Relaxed structures: SrTiO3

One point defect at a time was put into SrTiO3: O vacancy; Sr vacancy; Ti-on-Sr antisite. The perfect cell has 35 atoms. Its lattice was held, and the atoms relaxed.

A neutral Ti-on-Sr antisite in SrTiO3 (Pm-3m), 35-atom cell, spin-polarized, relaxed in PBEsol (Quantum ESPRESSO):
{"group": "R-3", "cell": {"a": 14.566, "c": 6.743}, "sites": [["O", "9e", 0, 0.5, 0], ["O", "18f", 0.022, 0.1176, 0.3324], ["O", "18f", 0.022, 0.6159, 0.3409], ["O", "18f", 0.0678, 0.8613, 0.0036], ["Sr", "18f", 0.0465, 0.2356, 0.6693], ["Ti", "3a", 0, 0, 0], ["Ti", "3b", 0, 0, 0.5], ["Ti", "18f", 0.0471, 0.2369, 0.1657]]}
